Relaxed structures: InAlAsSb

One point defect at a time was put into InAlAsSb: Al vacancy; Al-on-Sb antisite. The perfect cell has 32 atoms. Its lattice was held, and the atoms relaxed.

A neutral Al vacancy in InAlAsSb (P2221), 32-atom cell, relaxed in PBE (Quantum ESPRESSO):
{"group": "C2", "cell": {"a": 17.497, "b": 12.367, "c": 12.35, "beta": 134.9}, "sites": [["Al", "2a", 0, 0.1196, 0], ["Al", "2b", 0, 0.1112, 0.5], ["Al", "2b", 0, 0.6163, 0.5], ["Al", "4c", 0.0014, 0.8888, 0.7572], ["Al", "4c", 0.0072, 0.3851, 0.7553], ["As", "4c", 0.1043, 0.5063, 0.9816], ["As", "4c", 0.1139, 0.4983, 0.4884], ["As", "4c", 0.117, 0.0064, 0.9926], ["As", "4c", 0.1187, 0.9957, 0.4955], ["In", "4c", 0.2384, 0.6157, 0.4761], ["In", "4c", 0.2421, 0.3847, 0.2337], ["In", "4c", 0.2424, 0.8812, 0.2464], ["In", "4c", 0.2438, 0.6127, 0.9977], ["Sb", "4c", 0.0828, 0.744, 0.183], ["Sb", "4c", 0.114, 0.7521, 0.7412], ["Sb", "4c", 0.1193, 0.2474, 0.7407], ["Sb", "4c", 0.1203, 0.2512, 0.2533]]}
